Relaxed structures: Ir8Pt

Films of Ir8Pt with (100) faces were cut to different thicknesses. Each has the bulk's composition, and bare surfaces. Indices refer to the conventional cell of the ordered crystal (I4/mmm). On the cubic axes of the simpler crystal in which Ir and Pt aren't told apart, (100) is of the type {110}. The in-plane lattice was held at the bulk's, and all atoms relaxed.

The (100) surface of Ir8Pt (I4/mmm), 4.1 Å film, relaxed in r2SCAN:
9
Lattice="8.1822 0 0 0 3.8514 0 0 0 15.7636" pbc="T T F"
Ir 0 0 6.625
Ir 2.652 0 6.648
Ir 5.531 0 6.648
Ir 1.338 1.926 7.882
Pt 4.091 1.926 7.882
Ir 6.844 1.926 7.882
Ir 0 0 9.138
Ir 2.652 0 9.116
Ir 5.531 0 9.116

The (100) surface of Ir8Pt (I4/mmm), 4.1 Å film, relaxed in PBEsol:
9
Lattice="8.1492 0 0 0 3.8378 0 0 0 15.7636" pbc="T T F"
Ir 0 0 6.628
Ir 2.652 0 6.645
Ir 5.497 0 6.645
Ir 1.335 1.919 7.882
Pt 4.075 1.919 7.882
Ir 6.814 1.919 7.882
Ir 0 0 9.136
Ir 2.652 0 9.118
Ir 5.497 0 9.118

The (100) surface of Ir8Pt (I4/mmm), 8.1 Å film, relaxed in r2SCAN:
18
Lattice="8.1822 0 0 0 3.8514 0 0 0 19.8382" pbc="T T F"
Ir 0 0 6.669
Ir 2.661 0 6.662
Ir 5.522 0 6.662
Ir 1.352 1.926 7.845
Pt 4.091 1.926 7.842
Ir 6.83 1.926 7.845
Ir 0 0 9.23
Ir 2.706 0 9.264
Ir 5.476 0 9.264
Ir 1.385 1.926 10.574
Ir 4.091 1.926 10.608
Ir 6.797 1.926 10.574
Pt 0 0 11.996
Ir 2.739 0 11.993
Ir 5.443 0 11.993
Ir 1.43 1.926 13.176
Ir 4.091 1.926 13.17
Ir 6.752 1.926 13.176

The (100) surface of Ir8Pt (I4/mmm), 8.1 Å film, relaxed in PBEsol:
18
Lattice="8.1492 0 0 0 3.8378 0 0 0 19.8382" pbc="T T F"
Ir 0 0 6.674
Ir 2.661 0 6.671
Ir 5.488 0 6.671
Ir 1.345 1.919 7.853
Pt 4.075 1.919 7.851
Ir 6.804 1.919 7.853
Ir 0 0 9.235
Ir 2.698 0 9.272
Ir 5.452 0 9.272
Ir 1.377 1.919 10.567
Ir 4.075 1.919 10.603
Ir 6.772 1.919 10.567
Pt 0 0 11.987
Ir 2.729 0 11.985
Ir 5.42 0 11.985
Ir 1.413 1.919 13.168
Ir 4.075 1.919 13.164
Ir 6.736 1.919 13.168

The (100) surface of Ir8Pt (I4/mmm), 12.2 Å film, relaxed in r2SCAN:
27
Lattice="8.1822 0 0 0 3.8514 0 0 0 23.9128" pbc="T T F"
Ir 2.668 0 6.641
Ir 5.514 0 6.641
Ir 0 0 6.651
Ir 1.346 1.926 7.821
Pt 4.091 1.926 7.845
Ir 6.836 1.926 7.821
Ir 0 0 9.234
Ir 2.703 0 9.256
Ir 5.479 0 9.256
Ir 1.391 1.926 10.589
Ir 4.091 1.926 10.635
Ir 6.792 1.926 10.589
Pt 0 0 11.956
Ir 2.751 0 11.956
Ir 5.431 0 11.956
Ir 1.391 1.926 13.324
Ir 4.091 1.926 13.277
Ir 6.792 1.926 13.324
Ir 0 0 14.679
Ir 2.703 0 14.657
Ir 5.479 0 14.657
Ir 1.346 1.926 16.091
Pt 4.091 1.926 16.068
Ir 6.836 1.926 16.091
Ir 0 0 17.261
Ir 2.668 0 17.272
Ir 5.514 0 17.272

The (100) surface of Ir8Pt (I4/mmm), 12.2 Å film, relaxed in PBEsol:
27
Lattice="8.1492 0 0 0 3.8378 0 0 0 23.9128" pbc="T T F"
Ir 0 0 6.664
Ir 2.667 0 6.656
Ir 5.482 0 6.656
Ir 1.341 1.919 7.837
Ir 6.808 1.919 7.837
Pt 4.075 1.919 7.858
Ir 0 0 9.249
Ir 2.695 0 9.273
Ir 5.454 0 9.273
Ir 1.383 1.919 10.59
Ir 4.075 1.919 10.636
Ir 6.767 1.919 10.59
Pt 0 0 11.956
Ir 2.737 0 11.956
Ir 5.412 0 11.956
Ir 1.383 1.919 13.323
Ir 4.075 1.919 13.277
Ir 6.767 1.919 13.323
Ir 2.695 0 14.64
Ir 5.454 0 14.64
Ir 0 0 14.663
Ir 1.341 1.919 16.076
Pt 4.075 1.919 16.055
Ir 6.808 1.919 16.076
Ir 0 0 17.249
Ir 2.667 0 17.257
Ir 5.482 0 17.257

The (100) surface of Ir8Pt (I4/mmm), 16.3 Å film, relaxed in r2SCAN:
36
Lattice="8.1822 0 0 0 3.8514 0 0 0 27.9874" pbc="T T F"
Ir 0 0 6.646
Ir 2.672 0 6.635
Ir 5.51 0 6.635
Ir 1.347 1.926 7.798
Pt 4.091 1.926 7.822
Ir 6.835 1.926 7.798
Ir 0 0 9.232
Ir 2.708 0 9.255
Ir 5.475 0 9.255
Ir 1.392 1.926 10.561
Ir 4.091 1.926 10.626
Ir 6.791 1.926 10.561
Pt 0 0 11.946
Ir 2.748 0 11.938
Ir 5.435 0 11.938
Ir 1.394 1.926 13.326
Ir 4.091 1.926 13.298
Ir 6.789 1.926 13.326
Ir 0 0 14.689
Ir 2.698 0 14.661
Ir 5.485 0 14.661
Ir 1.343 1.926 16.049
Pt 4.091 1.926 16.042
Ir 6.839 1.926 16.049
Ir 0 0 17.361
Ir 2.699 0 17.426
Ir 5.483 0 17.426
Ir 1.383 1.926 18.733
Ir 6.799 1.926 18.733
Ir 4.091 1.926 18.755
Pt 0 0 20.165
Ir 2.744 0 20.19
Ir 5.438 0 20.19
Ir 4.091 1.926 21.341
Ir 1.419 1.926 21.353
Ir 6.763 1.926 21.353

The (100) surface of Ir8Pt (I4/mmm), 16.3 Å film, relaxed in PBEsol:
36
Lattice="8.1492 0 0 0 3.8378 0 0 0 27.9874" pbc="T T F"
Ir 0 0 6.668
Ir 2.67 0 6.66
Ir 5.479 0 6.66
Ir 1.341 1.919 7.824
Pt 4.075 1.919 7.844
Ir 6.808 1.919 7.824
Ir 0 0 9.254
Ir 2.698 0 9.278
Ir 5.451 0 9.278
Ir 1.383 1.919 10.574
Ir 4.075 1.919 10.634
Ir 6.766 1.919 10.574
Ir 2.735 0 11.947
Ir 5.414 0 11.947
Pt 0 0 11.954
Ir 1.385 1.919 13.33
Ir 4.075 1.919 13.303
Ir 6.764 1.919 13.33
Ir 0 0 14.685
Ir 2.689 0 14.658
Ir 5.46 0 14.658
Ir 1.34 1.919 16.041
Pt 4.075 1.919 16.033
Ir 6.81 1.919 16.041
Ir 0 0 17.354
Ir 2.691 0 17.413
Ir 5.458 0 17.413
Ir 1.376 1.919 18.71
Ir 4.075 1.919 18.734
Ir 6.773 1.919 18.71
Pt 0 0 20.143
Ir 2.733 0 20.163
Ir 5.416 0 20.163
Ir 1.405 1.919 21.328
Ir 4.075 1.919 21.319
Ir 6.744 1.919 21.328
